Crystal record: HgGaSbTe (R3m)

The starting structure is a calculated one, made by putting other elements into a structure from the Materials Project or the Crystallography Open Database and relaxing it with the learned potential PET-OMat.

The geometry is from r2SCAN (VASP, 450 eV cutoff) under symmetry constraints. Values from the hybrid HSE06 (VASP), PBEsol (VASP) and the machine-learned potential SevenNet-l3i5 follow a separate relaxation.

Computing times, on virtual CPUs of a shared Intel Xeon server
Method | k-points | One run
r2SCAN (VASP) | 8×8×8 | 2.3 min on 1 CPU
PBEsol (VASP) | 8×8×8 | 50 s on 1 CPU
rSCAN (VASP) | 8×8×8 | 4.7 min on 1 CPU
HSE06 (VASP) | 4×4×4 | 2.8 min on 12 CPUs
r2SCAN50 (VASP) | 4×4×4 | 3.8 min on 16 CPUs
SevenNet-l3i5 | n/a | under 1 s on 1 CPU
One run is the wall time to compute the 4-atom cell from scratch, at fixed geometry with those k-points, plus any analysis of its bands, orbitals and charges, which differs between methods. Semilocal runs correct the energies, forces and stresses of HSE06 (VASP) and r2SCAN50 (VASP) for a coarse k-mesh, and a single run's time leaves them out.

Spin-orbit coupling is left out of the properties listed below, though the crystal holds Hg, Sb and Te. The HSE06 k-mesh is coarse, which can put its gap about 0.1 eV off.

Property | r2SCAN | HSE06 | PBEsol | SevenNet-l3i5
Band gap (eV) | 0.00 | 0.19 | 0.00 | n/a
Formation energy (eV/atom) | −0.206 | −0.253 | −0.128 | −0.166
Volume per atom (Å³) | 31.95 | 31.80 | 31.37 | 33.18
Bulk modulus (GPa) | 45 | n/a | 46 | 31
Shear modulus (GPa) | 22 | n/a | 21 | 13
Debye temperature from elasticity (K) | 190 | n/a | 185 | 148
Highest TO phonon at Γ (cm⁻¹) | n/a | n/a | 207 | 161

It has no band gap in r2SCAN. r2SCAN50 typically makes a semiconductor's gap 2.2 eV too wide. The hybrid r2SCAN50 in the program VASP disagrees on the band gap, giving 2.53 eV.

At 0 K, PBEsol finds no imaginary vibration at the zone centre.

{"space_group": "R3m (No. 160, hexagonal axes)", "abc_angstrom": [4.455, 4.455, 22.31], "angles": [90, 90, 120], "sites": [["Ga", "3a", 0, 0, 0.493], ["Sb", "3a", 0, 0, 0.1236], ["Te", "3a", 0, 0, 0.6119], ["Hg", "3a", 0, 0, 0.0008]]}

Ga has 3 Sb at 2.69 and 1 Te at 2.65 Å; Hg has 1 Sb at 2.74 and 3 Te at 2.86 Å.